Relaxed structures: Au2Al

Superlattices of Au2Al and Pt2Al were built with (110) interfaces. Each has n planes of Au and then n of Pt, and n was varied. Each stands free: its atoms and lattice relaxed, so the two kinds of layer share one in-plane lattice. The two pure crystals are given unstrained, in the same structure.

Au2Al (I4/mmm), relaxed in r2SCAN (our DFT code):
{"group": "I4/mmm", "cell": {"a": 3.344, "c": 8.792}, "sites": [["Al", "2a", 0, 0, 0], ["Au", "4e", 0, 0, 0.3438]]}

Au2Al (I4/mmm), relaxed in optPBE-vdW (VASP):
{"group": "I4/mmm", "cell": {"a": 3.384, "c": 8.95}, "sites": [["Al", "2a", 0, 0, 0], ["Au", "4e", 0, 0, 0.3446]]}

Au2Al (I4/mmm), relaxed in vdW-DF-cx (VASP):
{"group": "I4/mmm", "cell": {"a": 3.335, "c": 8.773}, "sites": [["Al", "2a", 0, 0, 0], ["Au", "4e", 0, 0, 0.3434]]}

Au2Al (I4/mmm), relaxed in r2SCAN+SOC (our DFT code):
{"group": "I4/mmm", "cell": {"a": 3.342, "c": 8.735}, "sites": [["Al", "2a", 0, 0, 0], ["Au", "4e", 0, 0, 0.3435]]}

Au2Al (I4/mmm), relaxed in HSE06 (our DFT code):
{"group": "I4/mmm", "cell": {"a": 3.331, "c": 8.867}, "sites": [["Al", "2a", 0, 0, 0], ["Au", "4e", 0, 0, 0.3442]]}

PtAuAl (Cmmm), 1 + 1 superlattice, relaxed in PBEsol (our DFT code):
{"group": "Cmmm", "cell": {"a": 4.286, "b": 10.056, "c": 4.26}, "sites": [["Al", "2a", 0, 0, 0], ["Al", "2c", 0, 0.5, 0.5], ["Au", "4j", 0, 0.157, 0.5], ["Pt", "4i", 0, 0.3585, 0]]}

PtAuAl (Cmmm), 1 + 1 superlattice, relaxed in optPBE-vdW (VASP):
{"group": "Cmmm", "cell": {"a": 4.293, "b": 10.581, "c": 4.265}, "sites": [["Al", "2a", 0, 0, 0], ["Al", "2c", 0, 0.5, 0.5], ["Au", "4j", 0, 0.1576, 0.5], ["Pt", "4i", 0, 0.362, 0]]}

PtAuAl (Cmmm), 1 + 1 superlattice, relaxed in vdW-DF-cx (VASP):
{"group": "Cmmm", "cell": {"a": 4.299, "b": 10.07, "c": 4.275}, "sites": [["Al", "2a", 0, 0, 0], ["Al", "2c", 0, 0.5, 0.5], ["Au", "4j", 0, 0.1568, 0.5], ["Pt", "4i", 0, 0.3582, 0]]}

PtAuAl (Cmmm), 1 + 1 superlattice, relaxed in r2SCAN+SOC (our DFT code):
{"group": "Cmmm", "cell": {"a": 4.192, "b": 10.649, "c": 4.165}, "sites": [["Al", "2a", 0, 0, 0], ["Al", "2c", 0, 0.5, 0.5], ["Au", "4j", 0, 0.1591, 0.5], ["Pt", "4i", 0, 0.3618, 0]]}

PtAuAl (Cmmm), 1 + 1 superlattice, relaxed in HSE06 (our DFT code):
{"group": "Cmmm", "cell": {"a": 4.311, "b": 10.079, "c": 4.278}, "sites": [["Al", "2a", 0, 0, 0], ["Al", "2c", 0, 0.5, 0.5], ["Au", "4j", 0, 0.157, 0.5], ["Pt", "4i", 0, 0.36, 0]]}

PtAuAl (Cmme), 2 + 2 superlattice, relaxed in PBEsol (our DFT code):
{"group": "Cmme", "cell": {"a": 4.243, "b": 10.151, "c": 8.518}, "sites": [["Al", "4g", 0, 0.25, 0.3684], ["Al", "4g", 0, 0.25, 0.882], ["Au", "8m", 0, 0.0963, 0.6299], ["Pt", "8m", 0, 0.1039, 0.1225]]}

PtAuAl (Cmme), 2 + 2 superlattice, relaxed in HSE06 (our DFT code):
{"group": "Cmme", "cell": {"a": 4.274, "b": 10.127, "c": 8.595}, "sites": [["Al", "4g", 0, 0.25, 0.3666], ["Al", "4g", 0, 0.25, 0.8846], ["Au", "8m", 0, 0.0969, 0.6295], ["Pt", "8m", 0, 0.1054, 0.124]]}

Pt2Al (I4/mmm), relaxed in r2SCAN (our DFT code):
{"group": "I4/mmm", "cell": {"a": 2.847, "c": 10.796}, "sites": [["Al", "2a", 0, 0, 0], ["Pt", "4e", 0, 0, 0.3498]]}

Pt2Al (I4/mmm), relaxed in optPBE-vdW (VASP):
{"group": "I4/mmm", "cell": {"a": 2.892, "c": 10.831}, "sites": [["Al", "2a", 0, 0, 0], ["Pt", "4e", 0, 0, 0.3506]]}

Pt2Al (I4/mmm), relaxed in vdW-DF-cx (VASP):
{"group": "I4/mmm", "cell": {"a": 2.847, "c": 10.755}, "sites": [["Al", "2a", 0, 0, 0], ["Pt", "4e", 0, 0, 0.3486]]}

Pt2Al (I4/mmm), relaxed in r2SCAN+SOC (our DFT code):
{"group": "I4/mmm", "cell": {"a": 2.838, "c": 10.838}, "sites": [["Al", "2a", 0, 0, 0], ["Pt", "4e", 0, 0, 0.3491]]}

Pt2Al (I4/mmm), relaxed in HSE06 (our DFT code):
{"group": "I4/mmm", "cell": {"a": 2.874, "c": 10.551}, "sites": [["Al", "2a", 0, 0, 0], ["Pt", "4e", 0, 0, 0.3508]]}
